Ti2MoAu (Ama2)

Ti2MoAu was built from Ti2VAu (Ama2) by replacing V by Mo.

r2SCAN: meta-GGA DFT, gave the structure
PBEsol: plane-wave DFT, relaxed for itself

Computing times, on virtual CPUs of a shared Intel Xeon server
Method | k-points | One run
r2SCAN | 7×7×7 | 2.5 min on 1 CPU
PBEsol | 7×7×7 | 79 s on 1 CPU
r2SCAN+SOC | 7×7×7 | 3.8 min on 4 CPUs
HSE06 | 6×6×6 | 2.9 min on 4 CPUs
One run is the wall time to compute the 8-atom cell from scratch, at fixed geometry with those k-points, plus any analysis of its bands, orbitals and charges, which differs between methods.

The resistivity is only the part that phonons cause in a perfect, ordered crystal, by the Boltzmann equation with harmonic phonons and no thermal expansion. In tests, half of 74 compounds measured 1.1 to 2 times r2SCAN's value, or 1.2 to 2.1 times PBEsol's, in part from their defects. A quarter measured more, carbides often several times as much, and a few about a third less than was computed. Spin-orbit coupling is left out, and can matter with Au: in tests with Ta, W, Re, Ir and Pt, leaving it out put the resistivity 4 to 36% low. With a mean free path under about 3 nm a real metal's resistivity begins to saturate. That is left out, and may be why PBEsol puts titanium's and vanadium's about 25% high. Vanadium's is 60% high in r2SCAN, which makes its coupling too strong. The mean over directions is the inverse of the mean conductivity, and is near a polycrystal's value.

data_Ti2MoAu
_symmetry_space_group_name_H-M 'Ama2'
_symmetry_Int_Tables_number 40
_cell_length_a 5.075
_cell_length_b 7.211
_cell_length_c 7.063
_cell_angle_alpha 90
_cell_angle_beta 90
_cell_angle_gamma 90
loop_
_atom_site_label
_atom_site_fract_x
_atom_site_fract_y
_atom_site_fract_z
Ti1 0 0 0.9918
Ti2 0.25 0.1286 0.3859
Mo1 0.25 0.3842 0.1408
Au1 0.75 0.2322 0.2541

Method | Formation energy (eV/atom) | Volume per atom (Å³) | Resistivity from phonons at 300 K (mean over directions), in μΩ cm | Bulk modulus (GPa)
r2SCAN | −0.288 | 16.15 | 94.3 | n/a
PBEsol | −0.304 | 15.79 | 94.7 | 187

It has no band gap in r2SCAN, and the states at the Fermi level are mainly Ti d and Mo d. It has none in HSE06 either.

At 0 K, r2SCAN finds no imaginary vibration in a supercell of 64 atoms.